Co3Cu2 (P3m1)

The starting structure is that of Co (P6_3/mmc), with 2/5 of the Co replaced by Cu in one ordered arrangement.

How was it computed?
Structure relaxed by PBE in the program VASP. Relaxed separately: the machine-learned potential PET-OMat-S.

Computing times, on virtual CPUs of a shared server
Method | k-points | One run
PBE (VASP) | 15×15×2 | 3.7 min on 8 CPUs
PET-OMat-S | n/a | under 1 s on 1 CPU
One run is the wall time to compute the 10-atom cell from scratch, at fixed geometry with those k-points, plus any analysis of its bands, orbitals and charges, which differs between methods.

The density of states is a broadened average over interpolated bands, and can be 20% or more from the value at the Fermi level itself. The spins were started parallel, and another order may lie lower. The k-mesh alone can make changes of about 3% in the density of states, so its trend here is hardly resolved.

What does the calculation predict?
Formation energy (eV/atom): PBE gives 0.082, PET-OMat-S gives 0.082
Bulk modulus (GPa): PET-OMat-S gives 168
Density of states within 0.4 eV of E_F (states/eV per atom): PBE gives 0.87

What is known of its stability?
At 0 K, PET-OMat-S finds no imaginary vibration at the zone centre. In PBE it is unstable against its elements.

Where are the atoms?
The crystal is trigonal, P3m1 (No. 156), with a = 2.505 Å, c = 20.798 Å. Its sites are Co 1b (1/3, 2/3, 0.0539), 1c (2/3, 1/3, 0.1470), 1b (1/3, 2/3, 0.4546), 1c (2/3, 1/3, 0.5498), 1b (1/3, 2/3, 0.6450), 1b (1/3, 2/3, 0.8493); Cu 1b (1/3, 2/3, 0.2495), 1c (2/3, 1/3, 0.3524), 1c (2/3, 1/3, 0.7475), 1c (2/3, 1/3, 0.9511).